Relaxed structures: Ag2In2Se3S

A uniaxial stress strained Ag2In2Se3S along [010]. Positive strain is tensile. Indices refer to the conventional cell of the ordered crystal (Pm). The atoms and the rest of the lattice relaxed, so that the only stress is the imposed one.

Ag2In2Se3S (Pm), relaxed in OFR2 (VASP):
{"group": "Pm", "cell": {"a": 5.932, "b": 4.279, "c": 8.447, "beta": 90.09}, "sites": [["Ag", "1a", 0.0323, 0, 0.8979], ["Ag", "1b", 0.4863, 0.5, 0.1021], ["In", "1a", 0.9545, 0, 0.3681], ["In", "1b", 0.4608, 0.5, 0.6367], ["S", "1b", 0.2302, 0.5, 0.8693], ["Se", "1a", 0.7286, 0, 0.1176], ["Se", "1a", 0.7311, 0, 0.6388], ["Se", "1b", 0.227, 0.5, 0.3694]]}

Ag2In2Se3S (Pm), -1% uniaxial strain along [010], relaxed in r2SCAN (our DFT code):
{"group": "Pm", "cell": {"a": 6.022, "b": 4.262, "c": 8.555, "beta": 90.13}, "sites": [["Ag", "1a", 0.0323, 0, 0.9042], ["Ag", "1b", 0.483, 0.5, 0.0981], ["In", "1a", 0.9542, 0, 0.3692], ["In", "1b", 0.4606, 0.5, 0.6349], ["S", "1b", 0.2338, 0.5, 0.8646], ["Se", "1a", 0.7295, 0, 0.6358], ["Se", "1a", 0.7315, 0, 0.1217], ["Se", "1b", 0.2259, 0.5, 0.3714]]}

Ag2In2Se3S (Pm), -1% uniaxial strain along [010], relaxed in PBEsol (our DFT code):
{"group": "Pm", "cell": {"a": 5.982, "b": 4.226, "c": 8.404, "beta": 90.03}, "sites": [["Ag", "1a", 0.0293, 0, 0.8917], ["Ag", "1b", 0.4859, 0.5, 0.1058], ["In", "1a", 0.9533, 0, 0.3671], ["In", "1b", 0.459, 0.5, 0.6384], ["S", "1b", 0.2319, 0.5, 0.874], ["Se", "1a", 0.7304, 0, 0.1141], ["Se", "1a", 0.7324, 0, 0.6402], ["Se", "1b", 0.2287, 0.5, 0.3687]]}

Ag2In2Se3S (Pm), -1% uniaxial strain along [010], relaxed in OFR2 (VASP):
{"group": "Pm", "cell": {"a": 5.983, "b": 4.237, "c": 8.441, "beta": 90.11}, "sites": [["Ag", "1a", 0.029, 0, 0.8969], ["Ag", "1b", 0.4842, 0.5, 0.1031], ["In", "1a", 0.9545, 0, 0.3679], ["In", "1b", 0.4608, 0.5, 0.6368], ["S", "1b", 0.2323, 0.5, 0.8695], ["Se", "1a", 0.73, 0, 0.1175], ["Se", "1a", 0.732, 0, 0.6386], ["Se", "1b", 0.2279, 0.5, 0.3697]]}

Ag2In2Se3S (Pm), -1% uniaxial strain along [010], relaxed in HSE06 (our DFT code):
{"group": "Pm", "cell": {"a": 6.057, "b": 4.261, "c": 8.599, "beta": 90.01}, "sites": [["Ag", "1a", 0.9696, 0, 0.899], ["Ag", "1b", 0.5124, 0.5, 0.101], ["In", "1a", 0.047, 0, 0.369], ["In", "1b", 0.5426, 0.5, 0.6354], ["S", "1b", 0.7608, 0.5, 0.866], ["Se", "1a", 0.2633, 0, 0.1225], ["Se", "1a", 0.2758, 0, 0.6316], ["Se", "1b", 0.7777, 0.5, 0.3754]]}

Ag2In2Se3S (Pm), +1% uniaxial strain along [010], relaxed in r2SCAN (our DFT code):
{"group": "Pm", "cell": {"a": 5.919, "b": 4.348, "c": 8.564, "beta": 90.11}, "sites": [["Ag", "1a", 0.0393, 0, 0.9046], ["Ag", "1b", 0.4881, 0.5, 0.0974], ["In", "1a", 0.9535, 0, 0.3695], ["In", "1b", 0.4599, 0.5, 0.6349], ["S", "1b", 0.2302, 0.5, 0.8652], ["Se", "1a", 0.727, 0, 0.6361], ["Se", "1a", 0.7292, 0, 0.1211], ["Se", "1b", 0.2236, 0.5, 0.3713]]}

Ag2In2Se3S (Pm), +1% uniaxial strain along [010], relaxed in PBEsol (our DFT code):
{"group": "Pm", "cell": {"a": 5.881, "b": 4.311, "c": 8.409, "beta": 90.04}, "sites": [["Ag", "1a", 0.0355, 0, 0.8927], ["Ag", "1b", 0.4902, 0.5, 0.1048], ["In", "1a", 0.9531, 0, 0.3675], ["In", "1b", 0.4589, 0.5, 0.6381], ["S", "1b", 0.2284, 0.5, 0.874], ["Se", "1a", 0.7276, 0, 0.1139], ["Se", "1a", 0.7304, 0, 0.6408], ["Se", "1b", 0.2267, 0.5, 0.3682]]}

Ag2In2Se3S (Pm), +1% uniaxial strain along [010], relaxed in OFR2 (VASP):
{"group": "Pm", "cell": {"a": 5.877, "b": 4.322, "c": 8.453, "beta": 90.1}, "sites": [["Ag", "1a", 0.0356, 0, 0.8985], ["Ag", "1b", 0.4886, 0.5, 0.1015], ["In", "1a", 0.9544, 0, 0.3683], ["In", "1b", 0.4608, 0.5, 0.6365], ["S", "1b", 0.2281, 0.5, 0.8693], ["Se", "1a", 0.7271, 0, 0.1176], ["Se", "1a", 0.7301, 0, 0.6391], ["Se", "1b", 0.226, 0.5, 0.3692]]}

Ag2In2Se3S (Pm), +1% uniaxial strain along [010], relaxed in HSE06 (our DFT code):
{"group": "Pm", "cell": {"a": 5.962, "b": 4.347, "c": 8.611, "beta": 90.02}, "sites": [["Ag", "1a", 0.9626, 0, 0.9004], ["Ag", "1b", 0.5072, 0.5, 0.0999], ["In", "1a", 0.0479, 0, 0.3694], ["In", "1b", 0.5435, 0.5, 0.635], ["S", "1b", 0.7637, 0.5, 0.8663], ["Se", "1a", 0.2655, 0, 0.1221], ["Se", "1a", 0.2785, 0, 0.6317], ["Se", "1b", 0.7803, 0.5, 0.3752]]}

Ag2In2Se3S (Pm), +2% uniaxial strain along [010], relaxed in r2SCAN (our DFT code):
{"group": "Pm", "cell": {"a": 5.863, "b": 4.391, "c": 8.572, "beta": 90.1}, "sites": [["Ag", "1a", 0.0429, 0, 0.9051], ["Ag", "1b", 0.4906, 0.5, 0.0968], ["In", "1a", 0.9532, 0, 0.3696], ["In", "1b", 0.4596, 0.5, 0.6348], ["S", "1b", 0.2283, 0.5, 0.8653], ["Se", "1a", 0.7259, 0, 0.6362], ["Se", "1a", 0.7279, 0, 0.121], ["Se", "1b", 0.2225, 0.5, 0.3711]]}

Ag2In2Se3S (Pm), +2% uniaxial strain along [010], relaxed in PBEsol (our DFT code):
{"group": "Pm", "cell": {"a": 5.829, "b": 4.354, "c": 8.415, "beta": 90.04}, "sites": [["Ag", "1a", 0.0384, 0, 0.8934], ["Ag", "1b", 0.4923, 0.5, 0.1042], ["In", "1a", 0.9531, 0, 0.3678], ["In", "1b", 0.459, 0.5, 0.6379], ["S", "1b", 0.2265, 0.5, 0.8739], ["Se", "1a", 0.7261, 0, 0.114], ["Se", "1a", 0.7295, 0, 0.641], ["Se", "1b", 0.2258, 0.5, 0.3679]]}

Ag2In2Se3S (Pm), +2% uniaxial strain along [010], relaxed in OFR2 (VASP):
{"group": "Pm", "cell": {"a": 5.816, "b": 4.365, "c": 8.458, "beta": 90.15}, "sites": [["Ag", "1a", 0.0401, 0, 0.8996], ["Ag", "1b", 0.4906, 0.5, 0.1012], ["In", "1a", 0.9534, 0, 0.3685], ["In", "1b", 0.4611, 0.5, 0.6363], ["S", "1b", 0.2263, 0.5, 0.869], ["Se", "1a", 0.7254, 0, 0.1171], ["Se", "1a", 0.7294, 0, 0.6395], ["Se", "1b", 0.2246, 0.5, 0.3688]]}

Ag2In2Se3S (Pm), +2% uniaxial strain along [010], relaxed in HSE06 (our DFT code):
{"group": "Pm", "cell": {"a": 5.912, "b": 4.39, "c": 8.619, "beta": 90.03}, "sites": [["Ag", "1a", 0.9591, 0, 0.901], ["Ag", "1b", 0.5046, 0.5, 0.0993], ["In", "1a", 0.0484, 0, 0.3697], ["In", "1b", 0.544, 0.5, 0.6348], ["S", "1b", 0.7653, 0.5, 0.8664], ["Se", "1a", 0.2667, 0, 0.122], ["Se", "1a", 0.2797, 0, 0.6318], ["Se", "1b", 0.7815, 0.5, 0.375]]}

Ag2In2Se3S (Pm), +2% uniaxial strain along [010], other dimensions held, relaxed in r2SCAN (our DFT code):
{"group": "Pm", "cell": {"a": 5.971, "b": 4.391, "c": 8.559, "beta": 90.12}, "sites": [["Ag", "1a", 0.0429, 0, 0.9034], ["Ag", "1b", 0.4936, 0.5, 0.0981], ["In", "1a", 0.9524, 0, 0.3697], ["In", "1b", 0.4578, 0.5, 0.6349], ["S", "1b", 0.2315, 0.5, 0.867], ["Se", "1a", 0.7222, 0, 0.6351], ["Se", "1a", 0.7308, 0, 0.1199], ["Se", "1b", 0.2196, 0.5, 0.3719]]}

Ag2In2Se3S (Pm), +2% uniaxial strain along [010], other dimensions held, relaxed in PBEsol (our DFT code):
{"group": "Pm", "cell": {"a": 5.932, "b": 4.354, "c": 8.406, "beta": 90.03}, "sites": [["Ag", "1a", 0.0379, 0, 0.8925], ["Ag", "1b", 0.4939, 0.5, 0.1047], ["In", "1a", 0.9531, 0, 0.3677], ["In", "1b", 0.458, 0.5, 0.6381], ["S", "1b", 0.2285, 0.5, 0.8748], ["Se", "1a", 0.7271, 0, 0.6404], ["Se", "1a", 0.7281, 0, 0.1136], ["Se", "1b", 0.2242, 0.5, 0.3683]]}

Ag2In2Se3S (Pm), +2% uniaxial strain along [010], other dimensions held, relaxed in OFR2 (VASP):
{"group": "Pm", "cell": {"a": 5.93, "b": 4.365, "c": 8.447, "beta": 90.1}, "sites": [["Ag", "1a", 0.0384, 0, 0.8968], ["Ag", "1b", 0.4933, 0.5, 0.1027], ["In", "1a", 0.9537, 0, 0.3683], ["In", "1b", 0.4593, 0.5, 0.6369], ["S", "1b", 0.2291, 0.5, 0.871], ["Se", "1a", 0.726, 0, 0.6383], ["Se", "1a", 0.7283, 0, 0.1164], ["Se", "1b", 0.2227, 0.5, 0.3697]]}

Ag2In2Se3S (Pm), +2% uniaxial strain along [010], other dimensions held, relaxed in HSE06 (our DFT code):
{"group": "Pm", "cell": {"a": 6.012, "b": 4.39, "c": 8.602, "beta": 90.01}, "sites": [["Ag", "1a", 0.9566, 0, 0.9024], ["Ag", "1b", 0.5013, 0.5, 0.0987], ["In", "1a", 0.0496, 0, 0.3702], ["In", "1b", 0.5458, 0.5, 0.6341], ["S", "1b", 0.7628, 0.5, 0.867], ["Se", "1a", 0.2643, 0, 0.1214], ["Se", "1a", 0.2838, 0, 0.6309], ["Se", "1b", 0.7849, 0.5, 0.3753]]}
